Relaxed structures: Al4BAs5

One point defect at a time was put into Al4BAs5: As-on-Al antisite (site 2 of 4); Al vacancy (site 3 of 4). The perfect cell has 40 atoms. Its lattice was held, and the atoms relaxed.

Al4BAs5 (R3m), relaxed in PBE (VASP):
{"group": "R3m", "cell": {"a": 3.935, "c": 48.572}, "sites": [["Al", "3a", 0, 0, 0.0038], ["Al", "3a", 0, 0, 0.1988], ["Al", "3a", 0, 0, 0.6013], ["Al", "3a", 0, 0, 0.7963], ["As", "3a", 0, 0, 0.1478], ["As", "3a", 0, 0, 0.3554], ["As", "3a", 0, 0, 0.5503], ["As", "3a", 0, 0, 0.7451], ["As", "3a", 0, 0, 0.9529], ["B", "3a", 0, 0, 0.3984]]}

A neutral As-on-Al antisite (site 2 of 4) in Al4BAs5 (R3m), 40-atom cell, spin-polarized, relaxed in PBE (VASP):
{"group": "R3m", "cell": {"a": 7.87, "c": 48.572}, "sites": [["Al", "3a", 0, 0, 0.2047], ["Al", "3a", 0, 0, 0.8015], ["Al", "3a", 0, 0, 0.9958], ["Al", "9b", 0.0038, 0.5019, 0.8023], ["Al", "9b", 0.1672, 0.3345, 0.5373], ["Al", "9b", 0.1674, 0.3347, 0.3283], ["Al", "9b", 0.1687, 0.3374, 0.7326], ["As", "3a", 0, 0, 0.0469], ["As", "3a", 0, 0, 0.2555], ["As", "3a", 0, 0, 0.3987], ["As", "3a", 0, 0, 0.4528], ["As", "3a", 0, 0, 0.6433], ["As", "3a", 0, 0, 0.852], ["As", "9b", 0.0007, 0.5003, 0.6442], ["As", "9b", 0.0012, 0.5006, 0.8529], ["As", "9b", 0.1668, 0.3336, 0.7832], ["As", "9b", 0.1672, 0.3343, 0.5883], ["As", "9b", 0.1745, 0.349, 0.3793], ["B", "3a", 0, 0, 0.6003], ["B", "9b", 0.0004, 0.5002, 0.601]]}

A neutral Al vacancy (site 3 of 4) in Al4BAs5 (R3m), 40-atom cell, relaxed in PBE (VASP):
{"group": "R3m", "cell": {"a": 7.87, "c": 48.572}, "sites": [["Al", "3a", 0, 0, 0.2033], ["Al", "3a", 0, 0, 0.3991], ["Al", "3a", 0, 0, 0.9961], ["Al", "9b", 0.1667, 0.3334, 0.3298], ["Al", "9b", 0.1673, 0.3347, 0.7326], ["Al", "9b", 0.1676, 0.3353, 0.1358], ["Al", "9b", 0.1765, 0.3531, 0.5367], ["As", "3a", 0, 0, 0.0467], ["As", "3a", 0, 0, 0.2547], ["As", "3a", 0, 0, 0.4501], ["As", "3a", 0, 0, 0.6444], ["As", "3a", 0, 0, 0.8455], ["As", "9b", 0.0063, 0.5032, 0.45], ["As", "9b", 0.1668, 0.3335, 0.3807], ["As", "9b", 0.167, 0.334, 0.9777], ["As", "9b", 0.1671, 0.3342, 0.5879], ["As", "9b", 0.1687, 0.3373, 0.1865], ["B", "3a", 0, 0, 0.6014], ["B", "9b", 0.0007, 0.5004, 0.6015]]}
